Relaxed structures: Ti5Mo3

In Ti5Mo3, a fraction x of the Mo atoms was replaced by Re. Every composition used one cell of 8 atoms with 3 of these sites, and the atoms and the lattice relaxed.

Ti5Mo3 (Pmm2), relaxed in PBEsol (our DFT code):
{"group": "Pmm2", "cell": {"a": 3.145, "b": 6.29, "c": 6.412}, "sites": [["Mo", "1b", 0, 0.5, 0.4771], ["Mo", "2h", 0.5, 0.2533, 0.2384], ["Ti", "1a", 0, 0, 0.0003], ["Ti", "1a", 0, 0, 0.4591], ["Ti", "1b", 0, 0.5, 0.0007], ["Ti", "2h", 0.5, 0.261, 0.7243]]}

Ti5Mo3 (Pmm2), relaxed in SG4 (VASP):
{"group": "Pmm2", "cell": {"a": 3.15, "b": 6.298, "c": 6.415}, "sites": [["Mo", "1b", 0, 0.5, 0.4765], ["Mo", "2h", 0.5, 0.2533, 0.2385], ["Ti", "1a", 0, 0, 0.0006], ["Ti", "1a", 0, 0, 0.4597], ["Ti", "1b", 0, 0.5, 0.0005], ["Ti", "2h", 0.5, 0.2614, 0.7241]]}

Ti5Mo3 (Pmm2), relaxed in r2SCAN+SOC (our DFT code):
{"group": "Pmm2", "cell": {"a": 3.178, "b": 6.358, "c": 6.475}, "sites": [["Mo", "1b", 0, 0.5, 0.475], ["Mo", "2h", 0.5, 0.2534, 0.2396], ["Ti", "1a", 0, 0, 0.0016], ["Ti", "1a", 0, 0, 0.4587], ["Ti", "1b", 0, 0.5, 0.0023], ["Ti", "2h", 0.5, 0.2647, 0.7228]]}

Ti5Mo3 (Pmm2), relaxed in HSE06 (our DFT code):
{"group": "Pmm2", "cell": {"a": 3.166, "b": 6.345, "c": 6.492}, "sites": [["Mo", "1b", 0, 0.5, 0.4731], ["Mo", "2h", 0.5, 0.2522, 0.2419], ["Ti", "1a", 0, 0, 0.0049], ["Ti", "1a", 0, 0, 0.4559], ["Ti", "1b", 0, 0.5, 0.003], ["Ti", "2h", 0.5, 0.2713, 0.7209]]}

Ti5Mo3 (Pmm2), relaxed in HSEsol (our DFT code):
{"group": "Pmm2", "cell": {"a": 3.142, "b": 6.295, "c": 6.43}, "sites": [["Mo", "1b", 0, 0.5, 0.4738], ["Mo", "2h", 0.5, 0.2518, 0.2414], ["Ti", "1a", 0, 0, 0.0033], ["Ti", "1a", 0, 0, 0.4569], ["Ti", "1b", 0, 0.5, 0.0026], ["Ti", "2h", 0.5, 0.2712, 0.7216]]}

Ti5ReMo2 (Pmm2), relaxed in PBEsol (our DFT code):
{"group": "Pmm2", "cell": {"a": 3.124, "b": 6.282, "c": 6.388}, "sites": [["Mo", "2h", 0.5, 0.2533, 0.2392], ["Re", "1b", 0, 0.5, 0.48], ["Ti", "1a", 0, 0, 0.4607], ["Ti", "1a", 0, 0, 0.9946], ["Ti", "1b", 0, 0.5, 0.0013], ["Ti", "2h", 0.5, 0.2633, 0.7238]]}

Ti5ReMo2 (Pmm2), relaxed in SG4 (VASP):
{"group": "Pmm2", "cell": {"a": 3.128, "b": 6.29, "c": 6.392}, "sites": [["Mo", "2h", 0.5, 0.2534, 0.2393], ["Re", "1b", 0, 0.5, 0.4796], ["Ti", "1a", 0, 0, 0.4613], ["Ti", "1a", 0, 0, 0.995], ["Ti", "1b", 0, 0.5, 0.0011], ["Ti", "2h", 0.5, 0.2638, 0.7235]]}

Ti5ReMo2 (Pmm2), relaxed in r2SCAN+SOC (our DFT code):
{"group": "Pmm2", "cell": {"a": 3.155, "b": 6.344, "c": 6.454}, "sites": [["Mo", "2h", 0.5, 0.2538, 0.2404], ["Re", "1b", 0, 0.5, 0.4783], ["Ti", "1a", 0, 0, 0.4599], ["Ti", "1a", 0, 0, 0.9962], ["Ti", "1b", 0, 0.5, 0.0033], ["Ti", "2h", 0.5, 0.2666, 0.722]]}

Ti5ReMo2 (Pmm2), relaxed in HSE06 (our DFT code):
{"group": "Pmm2", "cell": {"a": 3.146, "b": 6.335, "c": 6.461}, "sites": [["Mo", "2h", 0.5, 0.2531, 0.2409], ["Re", "1b", 0, 0.5, 0.4775], ["Ti", "1a", 0, 0, 0.4578], ["Ti", "1a", 0, 0, 0.9991], ["Ti", "1b", 0, 0.5, 0.0056], ["Ti", "2h", 0.5, 0.2725, 0.7204]]}

Ti5ReMo2 (Pmm2), relaxed in HSEsol (our DFT code):
{"group": "Pmm2", "cell": {"a": 3.122, "b": 6.283, "c": 6.404}, "sites": [["Mo", "2h", 0.5, 0.2527, 0.2405], ["Re", "1b", 0, 0.5, 0.478], ["Ti", "1a", 0, 0, 0.4583], ["Ti", "1a", 0, 0, 0.9977], ["Ti", "1b", 0, 0.5, 0.0052], ["Ti", "2h", 0.5, 0.272, 0.7212]]}

Ti5Re2Mo (Pmm2), relaxed in PBEsol (our DFT code):
{"group": "Pmm2", "cell": {"a": 3.094, "b": 6.207, "c": 6.461}, "sites": [["Mo", "1b", 0, 0.5, 0.4745], ["Re", "2h", 0.5, 0.2531, 0.2363], ["Ti", "1a", 0, 0, 0.0002], ["Ti", "1a", 0, 0, 0.4588], ["Ti", "1b", 0, 0.5, 0.0012], ["Ti", "2h", 0.5, 0.2555, 0.7277]]}

Ti5Re2Mo (Pmm2), relaxed in HSE06 (our DFT code):
{"group": "Pmm2", "cell": {"a": 3.116, "b": 6.26, "c": 6.524}, "sites": [["Mo", "1b", 0, 0.5, 0.4695], ["Re", "2h", 0.5, 0.2517, 0.2377], ["Ti", "1a", 0, 0, 0.0024], ["Ti", "1a", 0, 0, 0.4609], ["Ti", "1b", 0, 0.5, 0.0052], ["Ti", "2h", 0.5, 0.2708, 0.7246]]}

Ti5Re2Mo (Pmm2), relaxed in HSEsol (our DFT code):
{"group": "Pmm2", "cell": {"a": 3.098, "b": 6.215, "c": 6.458}, "sites": [["Mo", "1b", 0, 0.5, 0.4702], ["Re", "2h", 0.5, 0.2515, 0.2374], ["Ti", "1a", 0, 0, 0.0005], ["Ti", "1a", 0, 0, 0.4621], ["Ti", "1b", 0, 0.5, 0.0044], ["Ti", "2h", 0.5, 0.2713, 0.7253]]}

Ti5Re3 (Pmm2), relaxed in r2SCAN (our DFT code):
{"group": "Pmm2", "cell": {"a": 3.103, "b": 6.245, "c": 6.485}, "sites": [["Re", "1b", 0, 0.5, 0.4752], ["Re", "2h", 0.5, 0.2535, 0.2386], ["Ti", "1a", 0, 0, 0.4593], ["Ti", "1a", 0, 0, 0.9956], ["Ti", "1b", 0, 0.5, 0.0023], ["Ti", "2h", 0.5, 0.2602, 0.7265]]}

Ti5Re3 (Pmm2), relaxed in PBEsol (our DFT code):
{"group": "Pmm2", "cell": {"a": 3.077, "b": 6.194, "c": 6.425}, "sites": [["Re", "1b", 0, 0.5, 0.477], ["Re", "2h", 0.5, 0.253, 0.2376], ["Ti", "1a", 0, 0, 0.4607], ["Ti", "1a", 0, 0, 0.9942], ["Ti", "1b", 0, 0.5, 0.9997], ["Ti", "2h", 0.5, 0.2571, 0.7278]]}

Ti5Re3 (Pmm2), relaxed in SG4 (VASP):
{"group": "Pmm2", "cell": {"a": 3.078, "b": 6.197, "c": 6.43}, "sites": [["Re", "1b", 0, 0.5, 0.4764], ["Re", "2h", 0.5, 0.2532, 0.2378], ["Ti", "1a", 0, 0, 0.461], ["Ti", "1a", 0, 0, 0.9945], ["Ti", "1b", 0, 0.5, 0.9998], ["Ti", "2h", 0.5, 0.2574, 0.7276]]}

Ti5Re3 (Pmm2), relaxed in r2SCAN+SOC (our DFT code):
{"group": "Pmm2", "cell": {"a": 3.104, "b": 6.244, "c": 6.488}, "sites": [["Re", "1b", 0, 0.5, 0.475], ["Re", "2h", 0.5, 0.2536, 0.2386], ["Ti", "1a", 0, 0, 0.4595], ["Ti", "1a", 0, 0, 0.9958], ["Ti", "1b", 0, 0.5, 0.0019], ["Ti", "2h", 0.5, 0.2598, 0.7265]]}

Ti5Re3 (Pmm2), relaxed in HSE06 (our DFT code):
{"group": "Pmm2", "cell": {"a": 3.103, "b": 6.249, "c": 6.476}, "sites": [["Re", "1b", 0, 0.5, 0.473], ["Re", "2h", 0.5, 0.2523, 0.2392], ["Ti", "1a", 0, 0, 0.4631], ["Ti", "1a", 0, 0, 0.9948], ["Ti", "1b", 0, 0.5, 0.004], ["Ti", "2h", 0.5, 0.2729, 0.7246]]}

Ti5Re3 (Pmm2), relaxed in HSEsol (our DFT code):
{"group": "Pmm2", "cell": {"a": 3.081, "b": 6.205, "c": 6.421}, "sites": [["Re", "1b", 0, 0.5, 0.4735], ["Re", "2h", 0.5, 0.2521, 0.239], ["Ti", "1a", 0, 0, 0.4637], ["Ti", "1a", 0, 0, 0.9934], ["Ti", "1b", 0, 0.5, 0.0032], ["Ti", "2h", 0.5, 0.2723, 0.7254]]}
